Tetragonal Zr4IrPt from first principles

The starting structure is a calculated one from the Alexandria database (agm005877816).

r2SCAN: meta-GGA DFT (our DFT code), gave the structure
HSE06: hybrid DFT (our DFT code), at the r2SCAN geometry
PBEsol: plane-wave DFT (our DFT code), relaxed for itself
PET-MAD-S 1.6: machine-learned potential, relaxed for itself

Computing times, on virtual CPUs of a shared AMD EPYC server
Method | k-points | One run
r2SCAN (our DFT code) | 5×5×6 | 70 s on 1 CPU
r2SCAN (VASP) | 5×5×6 | not given
PBEsol (our DFT code) | 5×5×6 | 32 s on 1 CPU
r2SCAN+SOC (our DFT code) | 5×5×6 | 95 s on 2 CPUs
HSE06 (our DFT code) | 5×5×6 | 72 s on 8 CPUs
PET-MAD-S 1.6 | n/a | under 1 s on 1 CPU
One run is the wall time to compute the 12-atom cell from scratch, at fixed geometry with those k-points, plus any analysis of its bands, orbitals and charges, which differs between methods.

HSE06 tends to make a metal's bands too wide and its moments too large, so a GGA is often nearer to measurement. The density of states is a broadened average over interpolated bands, and can be 20% or more from the value at the Fermi level itself.

data_Zr4IrPt
_symmetry_space_group_name_H-M 'P4/mcc'
_symmetry_Int_Tables_number 124
_cell_length_a 6.581
_cell_length_b 6.581
_cell_length_c 5.61
_cell_angle_alpha 90
_cell_angle_beta 90
_cell_angle_gamma 90
loop_
_atom_site_label
_atom_site_fract_x
_atom_site_fract_y
_atom_site_fract_z
Zr1 0.16 0.3309 0
Ir1 0 0 0.25
Pt1 0.5 0.5 0.25

Property | r2SCAN | HSE06 | PBEsol | PET-MAD-S 1.6
Formation energy (eV/atom) | −0.785 | n/a | −0.726 | −0.767
Volume per atom (Å³) | 20.25 | n/a | 19.65 | 20.27
Bulk modulus (GPa) | n/a | n/a | 151 | 127
Density of states within 0.4 eV of E_F (states/eV per atom) | 1.10 | 0.88 | 1.17 | n/a
Shear modulus (GPa) | n/a | n/a | 34 | 32
Debye temperature from elasticity (K) | n/a | n/a | 225 | 216
Highest phonon at Γ (cm⁻¹) | n/a | n/a | 226 | 219

It has no band gap in r2SCAN, and the states at the Fermi level are mainly Zr d. It has none in HSE06 either.

At 0 K, PBEsol finds no imaginary vibration at the zone centre.